Crystal record: PbTl2Se2O8 (R-3m)

PbTl2Se2O8 was modelled from SrTl2Se2O8 (R-3m) by replacing Sr by Ba, then replacing Ba by Pb.

Our DFT code relaxed the cell in HSE06, with our DFT code's soft PAW datasets, plane waves to 420 eV, Gaussian smearing of 0.02 eV, and energies, forces and stresses corrected to twice the k-points along each axis by r2SCAN's change. A copy was also relaxed with r2SCAN (our DFT code), the machine-learned potential SevenNet-0 and r2SCAN+rVV10 (our DFT code).

Computing times, on virtual CPUs of a shared Intel Xeon server
Method | k-points | One run
HSE06 (our DFT code) | 4×4×4 | 1.9 min on 2 CPUs
r2SCAN (our DFT code) | 6×6×6 | 89 s on 1 CPU
r2SCAN+rVV10 (our DFT code) | 6×6×6 | 75 s on 1 CPU
MS0 (VASP) | 6×6×6 | not given
DD-r2SCANH (our DFT code) | 3×3×3 | 77 s on 2 CPUs
SevenNet-0 | n/a | under 1 s on 1 CPU
One run is the wall time to compute the 13-atom cell from scratch, at fixed geometry with those k-points, plus any analysis of its bands, orbitals and charges, which differs between methods. One run of DD-r2SCANH (our DFT code) leaves out the run for its permittivity. Semilocal runs correct the energies, forces and stresses of HSE06 (our DFT code) for a coarse k-mesh, and a single run's time leaves them out.

Spin-orbit coupling is left out of the properties listed below, though the crystal holds Pb and Tl.

The crystal is trigonal, R-3m (No. 166, hexagonal axes), with a = 5.863 Å, c = 22.734 Å. Its sites are O 6c (0, 0, 0.3212), 18h (0.1806, 0.3612, 0.0838); Se 6c (0, 0, 0.3929); Pb 3a (0, 0, 0); Tl 6c (0, 0, 0.2060). Pb has 6 O at 2.64 Å; Se has 4 O at 1.63 to 1.65 Å.

Property | HSE06 | r2SCAN | SevenNet-0 | r2SCAN+rVV10
Band gap (eV) | 5.05 | 4.02 | n/a | 3.92
Formation energy (eV/atom) | −0.875 | −0.983 | −0.927 | −1.023
Volume per atom (Å³) | 17.36 | 16.50 | 18.20 | 15.99
Bulk modulus (GPa) | 21 | 37 | 11 | n/a
Harmonic-mean electron mass (m_e) | 1.018 | 0.650 | n/a | 0.618
Harmonic-mean hole mass (m_e) | 2.19 | 2.48 | n/a | 2.49
Shear modulus (GPa) | 7 | 11 | 4 | n/a
Debye temperature from elasticity (K) | 133 | 168 | 102 | n/a
Highest TO phonon at Γ (cm⁻¹) | n/a | n/a | 828 | n/a

In HSE06 the gap is indirect.

At 0 K, PBEsol in our DFT code finds it unstable, with imaginary vibration at the zone centre (down to 41i cm⁻¹).